Relaxed structures: Co2CuPtAl4

A uniaxial stress strained Co2CuPtAl4 along [001]. Positive strain is tensile. Indices refer to the conventional cell of the ordered crystal (P1). The atoms and the rest of the lattice relaxed, so that the only stress is the imposed one.

Co2CuPtAl4 (P1), relaxed in r2SCAN (VASP):
8
Lattice="0.0494 0.0117 -4.6805 -4.6893 -0.0002 0.0006 -0.0007 4.6682 -0.0002" pbc="T T T"
Al -2.802 0.735 -4.006
Co -0.493 1.596 -4.023
Al -0.365 3.975 -3.118
Pt -2.759 2.991 -2.969
Cu -1.856 0.677 -1.651
Al -4.305 1.624 -1.569
Al -1.814 3.101 -0.66
Co -4.169 4.019 -0.725

Co2CuPtAl4 (P1), relaxed in PBEsol (VASP):
8
Lattice="0.0482 0.0115 -4.6784 -4.6871 0.0001 -0.0006 -0.001 4.6654 0" pbc="T T T"
Al -2.803 0.736 -4.006
Co -0.494 1.598 -4.015
Al -0.362 3.971 -3.119
Pt -2.756 2.99 -2.966
Cu -1.859 0.676 -1.657
Al -4.307 1.624 -1.566
Al -1.814 3.1 -0.659
Co -4.165 4.013 -0.73

Co2CuPtAl4 (P1), -0.8% uniaxial strain along [001], relaxed in r2SCAN (VASP):
8
Lattice="0.055 0.0125 -4.6919 -4.6518 -0.0022 0.0065 0.0014 4.6799 -0.001" pbc="T T T"
Al -2.768 0.733 -4.01
Co -0.477 1.605 -4.034
Al -0.357 3.994 -3.129
Pt -2.731 2.993 -2.975
Cu -1.84 0.671 -1.646
Al -4.268 1.63 -1.567
Al -1.805 3.103 -0.66
Co -4.137 4.032 -0.724

Co2CuPtAl4 (P1), -0.8% uniaxial strain along [001], relaxed in PBEsol (VASP):
8
Lattice="0.0532 0.012 -4.6902 -4.6495 -0.0017 0.0047 0.0008 4.677 -0.0005" pbc="T T T"
Al -2.77 0.733 -4.01
Co -0.478 1.606 -4.026
Al -0.355 3.99 -3.129
Pt -2.728 2.992 -2.973
Cu -1.845 0.669 -1.653
Al -4.27 1.63 -1.565
Al -1.804 3.102 -0.659
Co -4.133 4.027 -0.729

Co2CuPtAl4 (P1), +0.8% uniaxial strain along [001], relaxed in r2SCAN (VASP):
8
Lattice="0.0437 0.0113 -4.6695 -4.7268 0.0018 -0.0056 -0.0027 4.657 0.0001" pbc="T T T"
Al -2.836 0.739 -4.003
Co -0.51 1.588 -4.012
Al -0.371 3.957 -3.108
Pt -2.786 2.989 -2.962
Cu -1.872 0.682 -1.656
Al -4.344 1.618 -1.572
Al -1.823 3.1 -0.66
Co -4.201 4.006 -0.727

Co2CuPtAl4 (P1), +0.8% uniaxial strain along [001], relaxed in PBEsol (VASP):
8
Lattice="0.0427 0.0113 -4.6672 -4.7245 0.0018 -0.0066 -0.0027 4.6535 0.0001" pbc="T T T"
Al -2.838 0.74 -4.002
Co -0.511 1.588 -4.004
Al -0.369 3.953 -3.108
Pt -2.782 2.989 -2.959
Cu -1.875 0.682 -1.661
Al -4.345 1.617 -1.569
Al -1.823 3.098 -0.658
Co -4.196 3.999 -0.732

Co2CuPtAl4 (P1), +1.6% uniaxial strain along [001], relaxed in r2SCAN (VASP):
8
Lattice="0.0378 0.0112 -4.6596 -4.7643 0.004 -0.012 -0.0048 4.6454 0.0001" pbc="T T T"
Al -2.871 0.743 -4.002
Co -0.527 1.579 -4.003
Al -0.378 3.94 -3.098
Pt -2.812 2.988 -2.956
Cu -1.888 0.688 -1.661
Al -4.383 1.613 -1.577
Al -1.833 3.098 -0.659
Co -4.233 3.993 -0.73

Co2CuPtAl4 (P1), +1.6% uniaxial strain along [001], relaxed in PBEsol (VASP):
8
Lattice="0.0369 0.0115 -4.6566 -4.762 0.0037 -0.0129 -0.0045 4.6415 -0.0002" pbc="T T T"
Al -2.873 0.744 -4
Co -0.528 1.579 -3.995
Al -0.375 3.934 -3.098
Pt -2.808 2.988 -2.952
Cu -1.891 0.688 -1.667
Al -4.383 1.611 -1.574
Al -1.832 3.097 -0.658
Co -4.229 3.985 -0.734

Co2CuPtAl4 (P1), +1.6% uniaxial strain along [001], other dimensions held, relaxed in r2SCAN (VASP):
8
Lattice="0.0503 0.0117 -4.6805 -4.7643 -0.0002 0.0006 -0.0007 4.6683 -0.0003" pbc="T T T"
Al -2.855 0.741 -4.009
Co -0.512 1.589 -4.024
Al -0.367 3.963 -3.115
Pt -2.803 2.997 -2.964
Cu -1.878 0.685 -1.658
Al -4.375 1.622 -1.571
Al -1.836 3.108 -0.657
Co -4.233 4.015 -0.723

Co2CuPtAl4 (P1), +1.6% uniaxial strain along [001], other dimensions held, relaxed in PBEsol (VASP):
8
Lattice="0.049 0.0115 -4.6784 -4.762 0 -0.0006 -0.001 4.6654 0" pbc="T T T"
Al -2.857 0.743 -4.008
Co -0.513 1.589 -4.016
Al -0.364 3.958 -3.116
Pt -2.8 2.997 -2.96
Cu -1.882 0.685 -1.664
Al -4.376 1.621 -1.569
Al -1.835 3.108 -0.656
Co -4.228 4.008 -0.727
